Crystal record: AgBeAs (P63/mmc)

AgBeAs was derived from LiBeSb (P63/mmc; itself made from NaBeSb by substitution) by replacing Sb by As, then replacing Li by Ag.

We optimised the atoms and lattice with plane-wave PBE in VASP, keeping the symmetry. For comparison we relaxed it with the machine-learned potential PET-MAD-S 1.6 and revPBE (GPAW).

Computing times, on virtual CPUs of a shared server
Method | k-points | One run
PBE (VASP) | 11×11×5 | not given
revPBE (GPAW) | 11×11×5 | 99 s on 2 CPUs
PET-MAD-S 1.6 | n/a | under 1 s on 1 CPU
One run is the wall time to compute the 6-atom cell from scratch, at fixed geometry with those k-points, plus any analysis of its bands, orbitals and charges, which differs between methods.

A machine-learned potential finds that this structure, once disturbed, distorts and gains at least 77 meV per atom.

data_AgBeAs
_symmetry_space_group_name_H-M 'P63/mmc'
_symmetry_Int_Tables_number 194
_cell_length_a 3.807
_cell_length_b 3.807
_cell_length_c 8.115
_cell_angle_alpha 90
_cell_angle_beta 90
_cell_angle_gamma 120
loop_
_atom_site_label
_atom_site_fract_x
_atom_site_fract_y
_atom_site_fract_z
Ag1 0 0 0
Be1 0.6667 0.3333 0.25
As1 0.3333 0.6667 0.25

Property | PBE | PET-MAD-S 1.6 | revPBE
Formation energy (eV/atom) | 0.093 | 0.095 | 0.080
Volume per atom (Å³) | 16.98 | 17.17 | 17.52

It has no band gap in PBE.

At 0 K, PBE finds a vibration that is very soft or unstable. In PBE it is unstable against its elements.